Relaxed structures: Fe3Ni20B6

In Fe3Ni20B6, one Ni atom in 20 (3-fold site) was replaced by Zn or Pt. All runs used one cell of 29 atoms, in which the atoms and the lattice relaxed.

Fe3Ni20B6 (Fm-3m), spin-polarized, relaxed in PBE (VASP):
{"group": "Fm-3m", "cell": {"a": 10.472}, "sites": [["B", "24e", 0, 0, 0.2721], ["Fe", "4a", 0, 0, 0], ["Fe", "8c", 0.25, 0.25, 0.25], ["Ni", "32f", 0.118, 0.118, 0.382], ["Ni", "48h", 0, 0.1693, 0.1693]]}

Zn substituting for Ni (3-fold site) in Fe3Ni20B6 (Fm-3m), 1 in 20, spin-polarized, relaxed in PBE (VASP):
{"group": "R3m", "cell": {"a": 7.445, "c": 18.148}, "sites": [["B", "9b", 0.0148, 0.5074, 0.2416], ["B", "9b", 0.1813, 0.3626, 0.0904], ["Fe", "3a", 0, 0, 0.2476], ["Fe", "3a", 0, 0, 0.7624], ["Fe", "3a", 0, 0, 0.999], ["Ni", "3a", 0, 0, 0.3803], ["Ni", "9b", 0.0243, 0.5121, 0.1269], ["Ni", "9b", 0.1046, 0.5523, 0.5523], ["Ni", "9b", 0.1791, 0.3581, 0.2067], ["Ni", "9b", 0.2209, 0.4419, 0.7787], ["Ni", "18c", 0.0009, 0.3385, 0.9993], ["Zn", "3a", 0, 0, 0.6257]]}

Pt substituting for Ni (3-fold site) in Fe3Ni20B6 (Fm-3m), 1 in 20, spin-polarized, relaxed in PBE (VASP):
{"group": "R3m", "cell": {"a": 7.471, "c": 18.193}, "sites": [["B", "9b", 0.0216, 0.5108, 0.2419], ["B", "9b", 0.1814, 0.3627, 0.0908], ["Fe", "3a", 0, 0, 0.2505], ["Fe", "3a", 0, 0, 0.759], ["Fe", "3a", 0, 0, 0.9989], ["Ni", "3a", 0, 0, 0.3824], ["Ni", "9b", 0.0217, 0.5109, 0.1274], ["Ni", "9b", 0.1076, 0.5538, 0.5525], ["Ni", "9b", 0.1723, 0.3446, 0.2047], ["Ni", "9b", 0.221, 0.442, 0.7787], ["Ni", "18c", 0.0003, 0.3279, 0.3333], ["Pt", "3a", 0, 0, 0.6211]]}
